Computed properties of Pt2Ni2AgRu3 (P1)

Pt2Ni2AgRu3 was derived from PtNiCu2 (P4mm) by replacing 75% of the Cu by Ru in an ordered pattern, then replacing Cu by Ag, then rearranging the Ru and Ag atoms into a pattern of space group P1.

Structure relaxed by r2SCAN in our DFT code. Also run on that structure: the hybrid HSE06 (our DFT code). Relaxed separately: the machine-learned potential PET-OMat-S.

Computing times, on virtual CPUs of a shared AMD EPYC server
Method | k-points | One run
r2SCAN (our DFT code) | 6×6×6 | 3.6 min on 4 CPUs
r2SCAN (VASP) | 6×6×6 | not given
r2SCAN (our DFT code, second run) | 6×6×6 | 3.2 min on 2 CPUs
HSE06 (our DFT code) | 6×6×6 | 3.6 min on 16 CPUs
PET-OMat-S | n/a | under 1 s on 1 CPU
One run is the wall time to compute the 16-atom cell from scratch, at fixed geometry with those k-points, plus any analysis of its bands, orbitals and charges, which differs between methods.

The properties listed below are for a state with no moment on Ni. HSE06 tends to make a metal's bands too wide and its moments too large, so a GGA is often nearer to measurement. The density of states is a broadened average over interpolated bands, and can be 20% or more from the value at the Fermi level itself. A review of the runs doubts the density of states, as the average over energy may be far from the value at the Fermi level itself, and can even change the other way.

Property | Method and value
Formation energy (eV/atom) | r2SCAN gives 0.213, PET-OMat-S gives 0.190
Volume per atom (Å³) | r2SCAN gives 13.64, PET-OMat-S gives 13.96
Bulk modulus (GPa) | PET-OMat-S gives 216
Density of states within 0.4 eV of E_F (states/eV per atom) | r2SCAN gives 1.29, HSE06 gives 0.83

It has no band gap in r2SCAN, and the states at the Fermi level are mainly Ru d and Ni d. It has none in HSE06 either.

At 0 K, PET-OMat-S finds no imaginary vibration in a supercell of 64 atoms. In r2SCAN another ordering, of space group Pmm2, lies 46 meV/atom lower.

The crystal is triclinic, P1 (No. 1), with a = 5.450 Å, b = 5.451 Å, c = 7.833 Å, α = 90.0°, β = 110.3°, γ = 90.3°. Its sites are Ni (0.502, 0.515, 0.992), (0.985, 0.981, 0.994), (0.505, 0.985, 0.989), (0.992, 0.517, 0.995); Ru (0.749, 0.004, 0.475), (0.235, 0.516, 0.476), (0.749, 0.496, 0.482), (0.378, 0.735, 0.231), (0.846, 0.260, 0.220), (0.850, 0.738, 0.228); Ag (0.244, 0.013, 0.480), (0.349, 0.242, 0.211); Pt (0.623, 0.748, 0.741), (0.129, 0.251, 0.760), (0.119, 0.747, 0.744), (0.632, 0.253, 0.755).